ThRu2Pb2 (I4/mmm)

This crystal was modelled from ThPt2Ge2 (I4/mmm) by replacing Pt by Ru, then replacing Ge by Pb.

Method
We optimised the atoms and lattice with plane-wave r2SCAN in our DFT code, keeping the symmetry. For comparison we relaxed it with PBEsol (our DFT code), the machine-learned potential PET-OMat-S and MS2 (VASP).

Computing times, on virtual CPUs of a shared Intel Xeon (Granite Rapids) server
Method | k-points | One run
r2SCAN (our DFT code) | 9×9×9 | 3 min on 1 CPU
r2SCAN (VASP) | 9×9×9 | not given
PBEsol (our DFT code) | 9×9×9 | 62 s on 1 CPU
MS2 (VASP) | 9×9×9 | not given
PET-OMat-S | n/a | under 1 s on 1 CPU
One run is the wall time to compute the 5-atom cell from scratch, at fixed geometry with those k-points, plus any analysis of its bands, orbitals and charges, which differs between methods.

A machine-learned potential finds that this structure, once disturbed, distorts and gains at least 215 meV per atom. The density of states is a broadened average over interpolated bands, and can be 20% or more from the value at the Fermi level itself.

Structure
The crystal is tetragonal (I4/mmm). Its primitive cell in fractional coordinates:
a, b, c = 4.607, 4.607, 6.306 Å; α, β, γ = 111.43°, 68.57°, 90°
Pb 0.3678 0.6322 0.2644
Pb 0.6322 0.3678 0.7356
Ru 0.75 0.75 0.5
Ru 0.25 0.25 0.5
Th 0 0 0

Properties
Property | r2SCAN | PBEsol | PET-OMat-S | MS2
Formation energy (eV/atom) | 0.080 | 0.188 | 0.211 | 0.107
Volume per atom (Å³) | 22.92 | 22.37 | 23.25 | 22.16
Density of states at E_F (states/eV per atom) | 0.49 | 0.55 | n/a | 0.49
Highest phonon at Γ (cm⁻¹) | n/a | 230 | 218 | n/a

It has no band gap in r2SCAN.

Stability
At 0 K, PBEsol finds it unstable against strain. In r2SCAN it is unstable against its elements.